Crystal record: W3SnSe6Te2 (P-6m2)

W3SnSe6Te2 was modelled from W3MoSe6Te2 (P-6m2; itself made from WSe2 by substitution) by replacing Mo by Sn.

Method
VASP relaxed the cell in rev-vdW-DF2, with PBE PAW potentials (Se, Sn_d, Te, W_sv), a 450 eV cutoff, Gaussian smearing of 0.1 eV.

Computing times, on virtual CPUs of a shared server
Method | k-points | One run
rev-vdW-DF2 (VASP) | 11×11×1 | not given
r2SCAN (GPAW) | 11×11×1 | 3.3 min on 4 CPUs
HSE06 (VASP) | 6×6×1 | not given
One run is the wall time to compute the 12-atom cell from scratch, at fixed geometry with those k-points, plus any analysis of its bands, orbitals and charges, which differs between methods.

The density of states is a broadened average over interpolated bands, and can be 20% or more from the value at the Fermi level itself.

Structure
The crystal is hexagonal (P-6m2). Its primitive cell in fractional coordinates:
a, b, c = 3.437, 3.437, 26.951 Å; α, β, γ = 90°, 90°, 120°
Se 0.6667 0.3333 0.0717
Se 0.6667 0.3333 0.9283
Se 0.3333 0.6667 0.676
Se 0.6667 0.3333 0.5608
Se 0.3333 0.6667 0.324
Se 0.6667 0.3333 0.4392
Sn 0.3333 0.6667 0
Te 0.3333 0.6667 0.8058
Te 0.3333 0.6667 0.1942
W 0.6667 0.3333 0.7361
W 0.3333 0.6667 0.5
W 0.6667 0.3333 0.2639

Properties
Method | Formation energy (eV/atom) | Volume per atom (Å³) | Density of states within 0.4 eV of E_F (states/eV per atom)
rev-vdW-DF2 | −0.240 | 22.97 | 0.25

It has no band gap in rev-vdW-DF2, and the states at the Fermi level are mainly Se p.